Relaxed structures: Ba2Ga3Al

In Ba2Ga3Al, one Ba atom in 8 (next to 4 Al and 8 Ga) was replaced by K, Zr or La. All runs used one cell of 24 atoms, in which the atoms and the lattice relaxed.

Ba2Ga3Al (Fmmm), relaxed in r2SCAN:
{"group": "Fmmm", "cell": {"a": 8.879, "b": 10.36, "c": 15.369}, "sites": [["Al", "8i", 0, 0, 0.3336], ["Ba", "8f", 0.25, 0.25, 0.25], ["Ba", "8h", 0, 0.2468, 0], ["Ga", "8i", 0, 0, 0.1656], ["Ga", "16n", 0.2486, 0, 0.0827]]}

Ba2Ga3Al (Fmmm), relaxed in PBEsol:
{"group": "Fmmm", "cell": {"a": 8.808, "b": 10.125, "c": 15.238}, "sites": [["Al", "8i", 0, 0, 0.3335], ["Ba", "8f", 0.25, 0.25, 0.25], ["Ba", "8h", 0, 0.2475, 0], ["Ga", "8i", 0, 0, 0.1655], ["Ga", "16n", 0.2484, 0, 0.0827]]}

Ba2Ga3Al (Fmmm), relaxed in HSE06:
{"group": "Fmmm", "cell": {"a": 8.918, "b": 10.348, "c": 15.469}, "sites": [["Al", "8i", 0, 0, 0.3335], ["Ba", "8f", 0.25, 0.25, 0.25], ["Ba", "8h", 0, 0.2475, 0], ["Ga", "8i", 0, 0, 0.1659], ["Ga", "16n", 0.2488, 0, 0.0828]]}

K substituting for Ba (next to 4 Al and 8 Ga) in Ba2Ga3Al (Fmmm), 1 in 8, relaxed in r2SCAN:
{"group": "C222", "cell": {"a": 10.428, "b": 15.316, "c": 8.83}, "sites": [["Al", "8l", 0.248, 0.0833, 0.2509], ["Ba", "2a", 0, 0, 0], ["Ba", "2b", 0, 0.5, 0], ["Ba", "2d", 0, 0, 0.5], ["Ba", "8l", 0.0029, 0.2531, 0.7488], ["Ga", "8l", 0.2464, 0.0847, 0.7503], ["Ga", "8l", 0.2468, 0.1672, 0.502], ["Ga", "8l", 0.2487, 0.1673, 0.9993], ["K", "2c", 0, 0.5, 0.5]]}

K substituting for Ba (next to 4 Al and 8 Ga) in Ba2Ga3Al (Fmmm), 1 in 8, relaxed in PBEsol:
{"group": "C222", "cell": {"a": 10.194, "b": 15.214, "c": 8.763}, "sites": [["Al", "8l", 0.2472, 0.0833, 0.2508], ["Ba", "2a", 0, 0, 0], ["Ba", "2b", 0, 0.5, 0], ["Ba", "2d", 0, 0, 0.5], ["Ba", "8l", 0.0022, 0.2529, 0.7492], ["Ga", "8l", 0.2454, 0.0849, 0.7505], ["Ga", "8l", 0.2459, 0.1673, 0.5022], ["Ga", "8l", 0.2491, 0.1675, 0.9991], ["K", "2c", 0, 0.5, 0.5]]}

K substituting for Ba (next to 4 Al and 8 Ga) in Ba2Ga3Al (Fmmm), 1 in 8, relaxed in HSE06:
{"group": "C222", "cell": {"a": 10.43, "b": 15.405, "c": 8.882}, "sites": [["Al", "8l", 0.2474, 0.0834, 0.2506], ["Ba", "2a", 0, 0, 0], ["Ba", "2b", 0, 0.5, 0], ["Ba", "2d", 0, 0, 0.5], ["Ba", "8l", 0.0022, 0.2532, 0.749], ["Ga", "8l", 0.246, 0.0846, 0.7504], ["Ga", "8l", 0.2465, 0.1671, 0.5017], ["Ga", "8l", 0.2485, 0.1671, 0.9995], ["K", "2c", 0, 0.5, 0.5]]}

Zr substituting for Ba (next to 4 Al and 8 Ga) in Ba2Ga3Al (Fmmm), 1 in 8, relaxed in r2SCAN:
{"group": "C222", "cell": {"a": 9.826, "b": 15.259, "c": 8.819}, "sites": [["Al", "8l", 0.222, 0.4187, 0.2604], ["Ba", "2a", 0, 0, 0], ["Ba", "2b", 0, 0.5, 0], ["Ba", "2d", 0, 0, 0.5], ["Ba", "8l", 0.0025, 0.2417, 0.7454], ["Ga", "8l", 0.2223, 0.4166, 0.7413], ["Ga", "8l", 0.2392, 0.3323, 0.0003], ["Ga", "8l", 0.2419, 0.3355, 0.5015], ["Zr", "2c", 0, 0.5, 0.5]]}

Zr substituting for Ba (next to 4 Al and 8 Ga) in Ba2Ga3Al (Fmmm), 1 in 8, relaxed in PBEsol:
{"group": "C222", "cell": {"a": 9.417, "b": 15.185, "c": 8.812}, "sites": [["Al", "8l", 0.2101, 0.4177, 0.2611], ["Ba", "2a", 0, 0, 0], ["Ba", "2b", 0, 0.5, 0], ["Ba", "2d", 0, 0, 0.5], ["Ba", "8l", 0.0021, 0.2353, 0.7458], ["Ga", "8l", 0.2061, 0.4161, 0.7383], ["Ga", "8l", 0.2328, 0.3326, 0.999], ["Ga", "8l", 0.2397, 0.3349, 0.5008], ["Zr", "2c", 0, 0.5, 0.5]]}

Zr substituting for Ba (next to 4 Al and 8 Ga) in Ba2Ga3Al (Fmmm), 1 in 8, relaxed in HSE06:
{"group": "C222", "cell": {"a": 9.758, "b": 15.336, "c": 8.872}, "sites": [["Al", "8l", 0.2184, 0.4183, 0.2603], ["Ba", "2a", 0, 0, 0], ["Ba", "2b", 0, 0.5, 0], ["Ba", "2d", 0, 0, 0.5], ["Ba", "8l", 0.002, 0.2403, 0.7448], ["Ga", "8l", 0.2172, 0.4168, 0.7399], ["Ga", "8l", 0.2353, 0.3319, 0.9997], ["Ga", "8l", 0.2421, 0.3358, 0.5008], ["Zr", "2c", 0, 0.5, 0.5]]}

La substituting for Ba (next to 4 Al and 8 Ga) in Ba2Ga3Al (Fmmm), 1 in 8, relaxed in r2SCAN:
{"group": "C222", "cell": {"a": 10.147, "b": 15.323, "c": 8.859}, "sites": [["Al", "8l", 0.2391, 0.4172, 0.2528], ["Ba", "2a", 0, 0, 0], ["Ba", "2b", 0, 0.5, 0], ["Ba", "2d", 0, 0, 0.5], ["Ba", "8l", 0.0031, 0.2464, 0.7481], ["Ga", "8l", 0.238, 0.4163, 0.747], ["Ga", "8l", 0.2416, 0.3338, 0.5011], ["Ga", "8l", 0.2465, 0.3325, 0.9988], ["La", "2c", 0, 0.5, 0.5]]}

La substituting for Ba (next to 4 Al and 8 Ga) in Ba2Ga3Al (Fmmm), 1 in 8, relaxed in PBEsol:
{"group": "C222", "cell": {"a": 9.9, "b": 15.195, "c": 8.797}, "sites": [["Al", "8l", 0.2366, 0.4171, 0.2528], ["Ba", "2a", 0, 0, 0], ["Ba", "2b", 0, 0.5, 0], ["Ba", "2d", 0, 0, 0.5], ["Ba", "8l", 0.0023, 0.2454, 0.7483], ["Ga", "8l", 0.2349, 0.416, 0.7469], ["Ga", "8l", 0.2406, 0.3336, 0.5012], ["Ga", "8l", 0.2453, 0.3327, 0.9984], ["La", "2c", 0, 0.5, 0.5]]}

La substituting for Ba (next to 4 Al and 8 Ga) in Ba2Ga3Al (Fmmm), 1 in 8, relaxed in HSE06:
{"group": "C222", "cell": {"a": 10.119, "b": 15.405, "c": 8.904}, "sites": [["Al", "8l", 0.238, 0.4172, 0.2528], ["Ba", "2a", 0, 0, 0], ["Ba", "2b", 0, 0.5, 0], ["Ba", "2d", 0, 0, 0.5], ["Ba", "8l", 0.0024, 0.246, 0.7478], ["Ga", "8l", 0.2368, 0.4164, 0.7469], ["Ga", "8l", 0.2412, 0.3339, 0.5009], ["Ga", "8l", 0.2452, 0.3324, 0.9989], ["La", "2c", 0, 0.5, 0.5]]}
